Relaxed structures: Ni2Se3

In Ni2Se3, a fraction x of the Ni atoms was replaced by Mn. Every composition used one cell of 10 atoms with 4 of these sites, and the atoms and the lattice relaxed.

Mn2Se3 (R-3), spin-polarized, relaxed in PBEsol (GPAW):
{"group": "R-3", "cell": {"a": 6.117, "c": 16.427}, "sites": [["Mn", "3a", 0, 0, 0], ["Mn", "3b", 0, 0, 0.5], ["Mn", "6c", 0, 0, 0.1653], ["Se", "18f", 0.0009, 0.6603, 0.0822]]}
